Relaxed structures: NiCu4

In NiCu4, every Ni atom was replaced by Co, Ru or Pt. Each began in the structure of NiCu4, and the atoms and the lattice relaxed within its symmetry.

NiCu4 (R-3m), relaxed in r2SCAN (VASP):
{"group": "R-3m", "cell": {"a": 2.511, "c": 30.818}, "sites": [["Cu", "6c", 0, 0, 0.2004], ["Cu", "6c", 0, 0, 0.3989], ["Ni", "3a", 0, 0, 0]]}

RuCu4 (R-3m), relaxed in PBEsol (Quantum ESPRESSO):
{"group": "R-3m", "cell": {"a": 2.569, "c": 31.164}, "sites": [["Cu", "6c", 0, 0, 0.1992], ["Cu", "6c", 0, 0, 0.4024], ["Ru", "3a", 0, 0, 0]]}

PtCu4 (R-3m), relaxed in r2SCAN (VASP):
{"group": "R-3m", "cell": {"a": 2.638, "c": 31.175}, "sites": [["Cu", "6c", 0, 0, 0.1988], ["Cu", "6c", 0, 0, 0.404], ["Pt", "3a", 0, 0, 0]]}

RuCu4 (R-3m), held on the lattice of NiCu4, relaxed in r2SCAN (VASP) (doubtful: two programs disagree under PBEsol):
{"group": "R-3m", "cell": {"a": 2.511, "c": 30.814}, "sites": [["Cu", "6c", 0, 0, 0.199], ["Cu", "6c", 0, 0, 0.4031], ["Ru", "3a", 0, 0, 0]]}

RuCu4 (R-3m), held on the lattice of NiCu4, relaxed in PBEsol (Quantum ESPRESSO) (doubtful: two programs disagree under PBEsol):
{"group": "R-3m", "cell": {"a": 2.498, "c": 30.646}, "sites": [["Cu", "6c", 0, 0, 0.1991], ["Cu", "6c", 0, 0, 0.4029], ["Ru", "3a", 0, 0, 0]]}
